Relaxed structures: Y5Ge2O12

In Y5Ge2O12, one O atom in 24 (site 3 of 4) was replaced by F, S or Se. All runs used one cell of 38 atoms, in which the atoms and the lattice relaxed.

Y5Ge2O12 (C2/m), relaxed in PBEsol:
{"group": "C2/m", "cell": {"a": 12.187, "b": 5.71, "c": 7.167, "beta": 107.13}, "sites": [["Ge", "4h", 0, 0.2445, 0.5], ["O", "4i", 0, 0, 0.6799], ["O", "4i", 0.0005, 0.5, 0.3191], ["O", "8j", 0.1531, 0.2494, 0.0753], ["O", "8j", 0.1604, 0.2601, 0.581], ["Y", "2a", 0, 0, 0], ["Y", "4i", 0.1941, 0.5, 0.3366], ["Y", "4i", 0.1949, 0.5, 0.8571]]}

Y5Ge2O12 (C2/m), relaxed in HSE06:
{"group": "C2/m", "cell": {"a": 12.23, "b": 5.7, "c": 7.194, "beta": 107.06}, "sites": [["Ge", "4h", 0, 0.2441, 0.5], ["O", "4i", 0.0004, 0, 0.3226], ["O", "4i", 0.0007, 0.5, 0.322], ["O", "8j", 0.153, 0.2496, 0.0754], ["O", "8j", 0.1593, 0.2605, 0.5809], ["Y", "2a", 0, 0, 0], ["Y", "4i", 0.1934, 0.5, 0.8558], ["Y", "4i", 0.1943, 0.5, 0.3384]]}

F substituting for O (site 3 of 4) in Y5Ge2O12 (C2/m), 1 in 24, relaxed in PBEsol:
38
Lattice="-6.0902 -2.8866 -0.0165 -3.9645 2.846 -6.8378 2.0909 -5.7394 -6.8378" pbc="T T T"
O -2.535 -2.894 -11.476
Y -6.295 -2.911 -11.387
O -4.707 -4.385 -10.809
O -4.692 -1.415 -10.81
Ge -2.935 -4.286 -10.245
Ge -2.915 -1.495 -10.244
O -1.14 -4.373 -9.689
O -7.23 -4.27 -9.716
Y -5.651 -5.767 -9.149
O -3.321 -5.743 -9.007
O -3.299 -2.885 -9.002
O -3.307 0.001 -9.04
Y -7.381 -2.819 -7.895
Y -1.306 -5.762 -7.807
O -5.668 -1.479 -7.392
O -5.656 1.4 -7.357
O -5.786 -4.333 -7.339
O 0.408 -4.327 -7.342
Y -4.094 -3.03 -6.874
Y -3.95 2.827 -6.837
O -2.277 -7.205 -6.329
O -2.281 -4.29 -6.323
O -8.334 -1.514 -6.327
F -2.349 -1.463 -6.341
Y -6.626 -0.032 -5.871
Y -0.539 -2.958 -5.849
O -4.651 -5.753 -4.688
O -4.649 -2.862 -4.68
O -4.624 -0.011 -4.652
Y -2.306 0.062 -4.46
O -0.747 -1.49 -4.045
O -6.805 -1.374 -3.963
Ge -5.052 -4.271 -3.472
Ge -5.016 -1.477 -3.421
O -3.258 -4.359 -2.9
O -3.242 -1.38 -2.862
Y -1.654 -2.866 -2.323
O -5.422 -2.892 -2.219

F substituting for O (site 3 of 4) in Y5Ge2O12 (C2/m), 1 in 24, relaxed in r2SCAN:
38
Lattice="-6.1112 -2.893 -0.0159 -3.9795 2.8567 -6.871 2.1 -5.7548 -6.8691" pbc="T T T"
O -2.549 -2.9 -11.517
Y -6.318 -2.915 -11.44
O -4.708 -4.389 -10.854
O -4.695 -1.42 -10.857
Ge -2.943 -4.294 -10.291
Ge -2.927 -1.499 -10.291
O -7.269 -4.282 -9.767
O -1.156 -4.379 -9.741
Y -5.669 -5.779 -9.192
O -3.327 -5.755 -9.064
O -3.307 -2.89 -9.056
O -3.315 0.003 -9.098
Y -7.415 -2.824 -7.934
Y -1.32 -5.776 -7.847
O -5.808 -4.342 -7.373
O 0.411 -4.338 -7.379
O -5.688 -1.478 -7.429
O -5.677 1.408 -7.395
Y -4.106 -3.03 -6.904
Y -3.965 2.837 -6.871
O -2.284 -7.223 -6.356
O -2.289 -4.296 -6.35
O -8.364 -1.518 -6.355
F -2.359 -1.463 -6.367
Y -0.529 -2.965 -5.873
Y -6.639 -0.029 -5.897
O -4.669 -5.766 -4.694
O -4.669 -2.87 -4.69
O -4.644 -0.011 -4.659
Y -2.316 0.062 -4.48
O -0.735 -1.49 -4.059
O -6.815 -1.38 -3.976
Ge -5.068 -4.28 -3.488
Ge -5.033 -1.482 -3.439
O -3.283 -4.367 -2.917
O -3.267 -1.387 -2.881
Y -1.657 -2.873 -2.335
O -5.436 -2.899 -2.242

F substituting for O (site 3 of 4) in Y5Ge2O12 (C2/m), 1 in 24, relaxed in HSE06:
38
Lattice="-6.0953 -2.8889 -0.0135 -3.9653 2.8499 -6.8652 2.0962 -5.7445 -6.867" pbc="T T T"
O -2.539 -2.898 -11.503
Y -6.298 -2.913 -11.433
O -4.69 -4.389 -10.851
O -4.679 -1.417 -10.851
Ge -2.931 -4.291 -10.279
Ge -2.918 -1.497 -10.28
O -7.245 -4.274 -9.761
O -1.146 -4.375 -9.736
Y -5.65 -5.771 -9.182
O -3.314 -5.746 -9.063
O -3.296 -2.889 -9.053
O -3.303 0.001 -9.096
Y -7.394 -2.818 -7.928
Y -1.316 -5.768 -7.842
O -5.792 -4.335 -7.368
O 0.412 -4.331 -7.375
O -5.673 -1.478 -7.425
O -5.657 1.403 -7.388
Y -4.096 -3.027 -6.899
Y -10.045 -0.059 -6.88
O -2.274 -7.212 -6.353
F -2.351 -1.461 -6.364
O -2.281 -4.291 -6.346
O -8.335 -1.516 -6.346
Y -0.523 -2.964 -5.869
Y -6.614 -0.03 -5.893
O -4.658 -5.758 -4.685
O -4.657 -2.866 -4.683
O -4.627 -0.012 -4.648
Y -2.307 0.065 -4.473
O -0.735 -1.491 -4.058
O -6.795 -1.372 -3.968
Ge -5.056 -4.274 -3.49
Ge -5.012 -1.478 -3.438
O -3.276 -4.364 -2.914
O -3.254 -1.38 -2.874
Y -1.653 -2.868 -2.336
O -5.42 -2.893 -2.245

S substituting for O (site 3 of 4) in Y5Ge2O12 (C2/m), 1 in 24, relaxed in PBEsol (doubtful: the cells may differ in a second way, such as a distortion that only some of them made, so their differences needn't come from the stated change):
38
Lattice="-6.1924 -2.951 -0.0443 -3.9964 2.7698 -6.9337 2.0266 -5.7217 -6.9426" pbc="T T T"
O -6.316 -4.609 -13.362
Y -6.396 -3.009 -11.598
O -2.574 -2.994 -11.641
O -4.81 -4.422 -10.945
Ge -2.969 -1.564 -10.46
Ge -3.055 -4.306 -10.325
O -7.358 -4.391 -9.988
O -1.25 -4.384 -9.679
Y -5.799 -5.85 -9.337
O -3.316 -0.05 -9.277
O -3.458 -5.81 -9.092
O -3.43 -2.895 -9.141
Y -7.415 -2.928 -8.275
Y -1.414 -5.804 -7.89
O -5.943 -4.446 -7.544
O -5.905 -1.547 -7.502
O -5.644 1.328 -7.459
O 0.341 -4.341 -7.419
Y 1.976 -5.671 -6.956
Y -4.289 -3.211 -7.004
S -2.829 -1.056 -6.512
O -2.617 0.646 -6.468
O -2.377 -4.275 -6.436
Y -0.605 -2.938 -5.929
Y -6.481 -0.031 -5.917
O -4.759 -5.784 -4.863
O -4.769 -2.889 -4.77
O -4.64 -0.039 -4.575
Y -2.285 0.036 -4.223
O -0.762 -4.255 -4.093
O -0.757 -1.508 -4.088
O -6.897 -1.407 -4.067
Ge -5.148 -4.314 -3.6
Ge -5.073 -1.546 -3.435
O -3.297 -4.37 -3.09
O -3.284 -1.454 -2.816
Y -1.66 -2.916 -2.379
O -5.516 -2.969 -2.274

S substituting for O (site 3 of 4) in Y5Ge2O12 (C2/m), 1 in 24, relaxed in r2SCAN (doubtful: the cells may differ in a second way, such as a distortion that only some of them made, so their differences needn't come from the stated change):
38
Lattice="-6.2122 -2.9572 -0.0415 -4.0069 2.7778 -6.9732 2.0381 -5.737 -6.9851" pbc="T T T"
O -6.33 -4.625 -13.437
Y -6.412 -3.017 -11.664
O -2.584 -3.001 -11.695
O -4.809 -4.429 -11.001
Ge -2.974 -1.573 -10.521
Ge -3.06 -4.315 -10.386
O -7.391 -4.405 -10.049
O -1.263 -4.395 -9.741
Y -5.811 -5.864 -9.388
O -3.317 -0.048 -9.353
O -3.462 -5.826 -9.157
O -3.432 -2.904 -9.21
Y -7.441 -2.933 -8.332
Y -1.423 -5.82 -7.94
O -5.956 -4.455 -7.589
O 0.349 -4.354 -7.466
O -5.925 -1.552 -7.547
O -5.659 1.328 -7.502
Y 1.992 -5.693 -6.999
Y -4.298 -3.214 -7.043
O -2.381 -4.286 -6.472
S -2.833 -1.039 -6.548
O -2.622 0.662 -6.503
Y -0.589 -2.948 -5.961
Y -6.491 -0.035 -5.945
O -4.773 -5.794 -4.878
O -4.787 -2.895 -4.781
O -4.663 -0.039 -4.578
Y -2.293 0.036 -4.24
O -0.746 -4.266 -4.115
O -0.745 -1.504 -4.107
O -6.908 -1.414 -4.078
Ge -5.161 -4.322 -3.621
Ge -5.089 -1.552 -3.45
O -3.317 -4.381 -3.114
O -3.306 -1.462 -2.836
Y -1.661 -2.922 -2.395
O -5.526 -2.977 -2.299

S substituting for O (site 3 of 4) in Y5Ge2O12 (C2/m), 1 in 24, relaxed in HSE06 (doubtful: the cells may differ in a second way, such as a distortion that only some of them made, so their differences needn't come from the stated change):
38
Lattice="-6.1956 -2.9504 -0.039 -3.9962 2.7774 -6.9637 2.0377 -5.7287 -6.9757" pbc="T T T"
O -6.311 -4.61 -13.42
O -2.574 -2.99 -11.677
Y -6.395 -3.006 -11.645
O -4.792 -4.42 -10.993
Ge -2.964 -1.567 -10.503
Ge -3.046 -4.307 -10.377
O -7.366 -4.39 -10.029
O -1.251 -4.39 -9.733
Y -5.791 -5.849 -9.378
O -3.306 -0.048 -9.338
O -3.448 -5.814 -9.155
O -3.418 -2.901 -9.202
Y -7.416 -2.927 -8.318
Y -1.421 -5.807 -7.932
O -5.932 -4.444 -7.577
O 0.35 -4.344 -7.457
O -5.908 -1.542 -7.536
O -5.65 1.338 -7.49
Y 1.984 -5.677 -6.993
Y -4.284 -3.2 -7.031
O -2.372 -4.275 -6.461
S -2.809 -1.041 -6.533
O -2.604 0.642 -6.491
Y -0.577 -2.946 -5.949
Y -6.474 -0.022 -5.935
O -4.759 -5.786 -4.858
O -4.775 -2.893 -4.768
O -4.649 -0.039 -4.574
Y -2.284 0.034 -4.232
O -0.743 -4.256 -4.106
O -0.742 -1.506 -4.096
O -6.891 -1.404 -4.075
Ge -5.147 -4.314 -3.607
Ge -5.077 -1.547 -3.449
O -3.307 -4.378 -3.101
O -3.297 -1.454 -2.832
Y -1.657 -2.915 -2.391
O -5.512 -2.967 -2.296

Se substituting for O (site 3 of 4) in Y5Ge2O12 (C2/m), 1 in 24, relaxed in PBEsol (doubtful: the cells may differ in a second way, such as a distortion that only some of them made, so their differences needn't come from the stated change):
38
Lattice="-6.2183 -2.9777 -0.0579 -4.0051 2.7464 -6.9361 2.0032 -5.7381 -6.955" pbc="T T T"
O -6.357 -4.67 -13.385
Y -6.435 -3.065 -11.618
O -2.607 -3.024 -11.646
O -4.853 -4.467 -10.962
Ge -2.992 -1.598 -10.463
Ge -3.1 -4.343 -10.338
O -7.41 -4.442 -10.011
O -1.284 -4.411 -9.685
Y -5.852 -5.905 -9.358
O -3.333 -0.071 -9.298
O -3.499 -5.844 -9.098
O -3.471 -2.936 -9.148
Y -7.452 -2.947 -8.308
Y -1.436 -5.842 -7.905
O -6.013 -4.51 -7.573
O -5.935 -1.599 -7.532
O -5.651 1.282 -7.463
O 0.32 -4.376 -7.43
Y 1.972 -5.709 -6.961
Y -4.35 -3.335 -7.03
Se -2.917 -1.109 -6.526
O -2.588 0.737 -6.46
O -2.403 -4.318 -6.448
Y -0.619 -2.982 -5.934
Y -6.506 -0.086 -5.932
O -4.794 -5.806 -4.898
O -4.801 -2.91 -4.796
O -4.66 -0.051 -4.57
Y -2.28 0.05 -4.213
O -0.778 -4.27 -4.096
O -0.765 -1.511 -4.099
O -6.911 -1.431 -4.065
Ge -5.183 -4.34 -3.632
Ge -5.084 -1.567 -3.438
O -3.323 -4.389 -3.126
O -3.295 -1.469 -2.825
Y -1.673 -2.933 -2.393
O -5.532 -2.997 -2.292

Se substituting for O (site 3 of 4) in Y5Ge2O12 (C2/m), 1 in 24, relaxed in r2SCAN (doubtful: the cells may differ in a second way, such as a distortion that only some of them made, so their differences needn't come from the stated change):
38
Lattice="-6.2374 -2.9828 -0.0535 -4.0145 2.7562 -6.9768 2.0174 -5.7537 -6.9994" pbc="T T T"
O -6.367 -4.683 -13.461
Y -6.449 -3.071 -11.686
O -2.614 -3.031 -11.703
O -4.85 -4.472 -11.019
Ge -2.995 -1.607 -10.526
Ge -3.102 -4.352 -10.4
O -7.44 -4.454 -10.074
O -1.294 -4.422 -9.748
Y -5.862 -5.917 -9.412
O -3.331 -0.069 -9.377
O -3.5 -5.859 -9.164
O -3.47 -2.944 -9.22
Y -7.474 -2.951 -8.367
Y -1.444 -5.858 -7.955
O -6.021 -4.516 -7.619
O -5.952 -1.602 -7.579
O 0.33 -4.386 -7.479
O -5.665 1.285 -7.506
Y -4.356 -3.333 -7.068
Y 1.988 -5.726 -7.006
Se -2.913 -1.092 -6.563
O -2.405 -4.328 -6.486
O -2.588 0.75 -6.496
Y -0.601 -2.99 -5.968
Y -6.515 -0.088 -5.959
O -4.806 -5.813 -4.914
O -4.82 -2.915 -4.805
O -4.682 -0.05 -4.573
Y -2.288 0.05 -4.228
O -0.761 -4.28 -4.119
O -0.752 -1.506 -4.116
O -6.922 -1.437 -4.075
Ge -5.194 -4.346 -3.652
Ge -5.101 -1.573 -3.453
O -3.341 -4.399 -3.149
O -3.318 -1.477 -2.844
Y -1.672 -2.937 -2.409
O -5.541 -3.004 -2.315

Se substituting for O (site 3 of 4) in Y5Ge2O12 (C2/m), 1 in 24, relaxed in HSE06 (doubtful: the cells may differ in a second way, such as a distortion that only some of them made, so their differences needn't come from the stated change):
38
Lattice="-6.221 -2.977 -0.0505 -4.0027 2.7548 -6.9677 2.0163 -5.7445 -6.9905" pbc="T T T"
O -6.347 -4.668 -13.444
Y -6.431 -3.061 -11.668
O -2.603 -3.021 -11.685
O -4.832 -4.463 -11.011
Ge -2.983 -1.602 -10.508
Ge -3.087 -4.344 -10.391
O -7.414 -4.441 -10.055
O -1.281 -4.417 -9.74
Y -5.84 -5.903 -9.4
O -3.319 -0.069 -9.361
O -3.485 -5.847 -9.164
O -3.455 -2.942 -9.213
Y -7.448 -2.946 -8.353
Y -1.442 -5.845 -7.948
O -5.996 -4.506 -7.607
O -5.936 -1.592 -7.566
O 0.332 -4.377 -7.469
O -5.655 1.294 -7.494
Y -4.342 -3.318 -7.057
Y 1.98 -5.713 -7
Se -2.892 -1.09 -6.55
O -2.397 -4.317 -6.476
O -2.58 0.73 -6.487
Y -0.589 -2.988 -5.957
Y -6.497 -0.074 -5.949
O -4.793 -5.807 -4.893
O -4.807 -2.915 -4.792
O -4.667 -0.051 -4.569
Y -2.278 0.047 -4.219
O -0.758 -4.269 -4.111
O -0.75 -1.508 -4.106
O -6.905 -1.428 -4.072
Ge -5.18 -4.34 -3.638
Ge -5.087 -1.569 -3.452
O -3.331 -4.397 -3.137
O -3.308 -1.47 -2.84
Y -1.668 -2.931 -2.405
O -5.527 -2.995 -2.313
